Monoclinic V6Ga2CN from first principles

This crystal was derived from V3GaC (Cmcm) by replacing 50% of the C by N in an ordered pattern.

We optimised the atoms and lattice with plane-wave r2SCAN in VASP, keeping the symmetry. For comparison we relaxed it with the machine-learned potential SevenNet-l3i5.

Computing times, on virtual CPUs of a shared Intel Xeon server
Method | k-points | One run
r2SCAN (VASP) | 12×12×4 | not given
mBEEF (VASP) | 12×12×4 | not given
SCAN (VASP) | 12×12×4 | not given
SevenNet-l3i5 | n/a | 1 s on 1 CPU
PBEsol+DMFT (w2dynamics) | 12×12×4 | 12 min on 16 CPUs
One run is the wall time to compute the 10-atom cell from scratch, at fixed geometry with those k-points, plus any analysis of its bands, orbitals and charges, which differs between methods. DMFT's k-points and times are for primitive cells, which can have fewer atoms, and one run covers its bands and all the iterations of its loop.

The formation energy's elemental references include diamond-cubic C. The density of states is a broadened average over interpolated bands, and can be 20% or more from the value at the Fermi level itself.

Formation energy (eV/atom): r2SCAN gives −0.646, SevenNet-l3i5 gives −0.576
Volume per atom (Å³): r2SCAN gives 11.89, SevenNet-l3i5 gives 12.11
Bulk modulus (GPa): SevenNet-l3i5 gives 181
Density of states within 0.4 eV of E_F (states/eV per atom): r2SCAN gives 0.68

It has no band gap in r2SCAN, and the states at the Fermi level are mainly V d. Dynamical mean-field theory (PBEsol+DMFT in w2dynamics; U = 5.8 eV and J = 0.64 eV on V d; a static U of 6 eV on N p) describes the paramagnet at 600 K. Such results depend on U and J, and some true Mott insulators stay metals. The paramagnet is a Fermi liquid. It has a mass enhancement of 1.3 and no large unscreened d moment.

At 0 K, SevenNet-l3i5 finds no imaginary vibration in a supercell of 80 atoms.

data_V6Ga2CN
_symmetry_space_group_name_H-M 'C2/m'
_symmetry_Int_Tables_number 12
_cell_length_a 10.167
_cell_length_b 2.965
_cell_length_c 7.89
_cell_angle_alpha 90
_cell_angle_beta 90.42
_cell_angle_gamma 90
loop_
_atom_site_label
_atom_site_fract_x
_atom_site_fract_y
_atom_site_fract_z
N1 0 0 0
C1 0 0 0.5
V1 0.037 0 0.2482
V2 0.3734 0 0.0438
V3 0.3707 0 0.458
Ga1 0.7435 0 0.2488